Relaxed structures: Hf2ZrNi4Ge2Si2

In Hf2ZrNi4Ge2Si2, every Ni atom was replaced by Co or Pd. Each began in the structure of Hf2ZrNi4Ge2Si2, and the atoms and the lattice relaxed within its symmetry.

Hf2ZrNi4Ge2Si2 (Immm), relaxed in PBEsol (our DFT code):
{"group": "Immm", "cell": {"a": 3.833, "b": 6.392, "c": 12.677}, "sites": [["Ge", "4g", 0, 0.3006, 0], ["Hf", "4i", 0, 0, 0.3717], ["Ni", "8l", 0, 0.1988, 0.1807], ["Si", "4j", 0, 0.5, 0.2859], ["Zr", "2b", 0, 0.5, 0.5]]}

Hf2ZrNi4Ge2Si2 (Immm), relaxed in BEEF-vdW (VASP):
{"group": "Immm", "cell": {"a": 3.875, "b": 6.478, "c": 12.859}, "sites": [["Ge", "4g", 0, 0.3014, 0], ["Hf", "4i", 0, 0, 0.3712], ["Ni", "8l", 0, 0.1991, 0.1805], ["Si", "4j", 0, 0.5, 0.2859], ["Zr", "2b", 0, 0.5, 0.5]]}

Hf2ZrNi4Ge2Si2 (Immm), relaxed in r2SCAN+rVV10 (our DFT code):
{"group": "Immm", "cell": {"a": 3.839, "b": 6.403, "c": 12.704}, "sites": [["Ge", "4g", 0, 0.3012, 0], ["Hf", "4i", 0, 0, 0.3711], ["Ni", "8l", 0, 0.199, 0.181], ["Si", "4j", 0, 0.5, 0.2861], ["Zr", "2b", 0, 0.5, 0.5]]}

Hf2ZrNi4Ge2Si2 (Immm), relaxed in HSE06 (our DFT code):
{"group": "Immm", "cell": {"a": 3.851, "b": 6.416, "c": 12.736}, "sites": [["Ge", "4g", 0, 0.3012, 0], ["Hf", "4i", 0, 0, 0.3707], ["Ni", "8l", 0, 0.1993, 0.1812], ["Si", "4j", 0, 0.5, 0.2863], ["Zr", "2b", 0, 0.5, 0.5]]}

Hf2ZrCo4Ge2Si2 (Immm), relaxed in PBEsol (our DFT code):
{"group": "Immm", "cell": {"a": 3.73, "b": 6.466, "c": 12.696}, "sites": [["Co", "8l", 0, 0.1996, 0.1794], ["Ge", "4g", 0, 0.3011, 0], ["Hf", "4i", 0, 0, 0.3699], ["Si", "4j", 0, 0.5, 0.2844], ["Zr", "2b", 0, 0.5, 0.5]]}

Hf2ZrCo4Ge2Si2 (Immm), relaxed in r2SCAN+rVV10 (our DFT code):
{"group": "Immm", "cell": {"a": 3.737, "b": 6.477, "c": 12.72}, "sites": [["Co", "8l", 0, 0.1998, 0.1797], ["Ge", "4g", 0, 0.3015, 0], ["Hf", "4i", 0, 0, 0.3691], ["Si", "4j", 0, 0.5, 0.2845], ["Zr", "2b", 0, 0.5, 0.5]]}

Hf2ZrCo4Ge2Si2 (Immm), relaxed in HSE06 (our DFT code):
{"group": "Immm", "cell": {"a": 3.736, "b": 6.479, "c": 12.747}, "sites": [["Co", "8l", 0, 0.2009, 0.1806], ["Ge", "4g", 0, 0.3012, 0], ["Hf", "4i", 0, 0, 0.3671], ["Si", "4j", 0, 0.5, 0.2858], ["Zr", "2b", 0, 0.5, 0.5]]}

Hf2ZrPd4Ge2Si2 (Immm), relaxed in BEEF-vdW (VASP):
{"group": "Immm", "cell": {"a": 4.001, "b": 6.885, "c": 13.367}, "sites": [["Ge", "4g", 0, 0.3081, 0], ["Hf", "4i", 0, 0, 0.3767], ["Pd", "8l", 0, 0.2031, 0.1776], ["Si", "4j", 0, 0.5, 0.2853], ["Zr", "2b", 0, 0.5, 0.5]]}

Hf2ZrPd4Ge2Si2 (Immm), relaxed in r2SCAN+rVV10 (our DFT code):
{"group": "Immm", "cell": {"a": 3.969, "b": 6.8, "c": 13.197}, "sites": [["Ge", "4g", 0, 0.3077, 0], ["Hf", "4i", 0, 0, 0.3765], ["Pd", "8l", 0, 0.2032, 0.1781], ["Si", "4j", 0, 0.5, 0.2859], ["Zr", "2b", 0, 0.5, 0.5]]}

Hf2ZrPd4Ge2Si2 (Immm), relaxed in HSE06 (our DFT code):
{"group": "Immm", "cell": {"a": 3.984, "b": 6.802, "c": 13.222}, "sites": [["Ge", "4g", 0, 0.3078, 0], ["Hf", "4i", 0, 0, 0.3762], ["Pd", "8l", 0, 0.2032, 0.1781], ["Si", "4j", 0, 0.5, 0.2862], ["Zr", "2b", 0, 0.5, 0.5]]}

Hf2ZrPd4Ge2Si2 (Immm), held on the lattice of Hf2ZrNi4Ge2Si2, relaxed in r2SCAN (our DFT code):
{"group": "Immm", "cell": {"a": 3.849, "b": 6.423, "c": 12.74}, "sites": [["Ge", "4g", 0, 0.3069, 0], ["Hf", "4i", 0, 0, 0.3782], ["Pd", "8l", 0, 0.204, 0.1773], ["Si", "4j", 0, 0.5, 0.288], ["Zr", "2b", 0, 0.5, 0.5]]}

Hf2ZrPd4Ge2Si2 (Immm), held on the lattice of Hf2ZrNi4Ge2Si2, relaxed in PBEsol (our DFT code):
{"group": "Immm", "cell": {"a": 3.833, "b": 6.392, "c": 12.677}, "sites": [["Ge", "4g", 0, 0.3062, 0], ["Hf", "4i", 0, 0, 0.3787], ["Pd", "8l", 0, 0.2038, 0.1774], ["Si", "4j", 0, 0.5, 0.2882], ["Zr", "2b", 0, 0.5, 0.5]]}

Hf2ZrPd4Ge2Si2 (Immm), held on the lattice of Hf2ZrNi4Ge2Si2, relaxed in r2SCAN+rVV10 (our DFT code):
{"group": "Immm", "cell": {"a": 3.839, "b": 6.404, "c": 12.704}, "sites": [["Ge", "4g", 0, 0.3069, 0], ["Hf", "4i", 0, 0, 0.3783], ["Pd", "8l", 0, 0.204, 0.1773], ["Si", "4j", 0, 0.5, 0.2882], ["Zr", "2b", 0, 0.5, 0.5]]}

Hf2ZrPd4Ge2Si2 (Immm), held on the lattice of Hf2ZrNi4Ge2Si2, relaxed in HSE06 (our DFT code):
{"group": "Immm", "cell": {"a": 3.851, "b": 6.416, "c": 12.736}, "sites": [["Ge", "4g", 0, 0.3065, 0], ["Hf", "4i", 0, 0, 0.378], ["Pd", "8l", 0, 0.204, 0.1775], ["Si", "4j", 0, 0.5, 0.2884], ["Zr", "2b", 0, 0.5, 0.5]]}
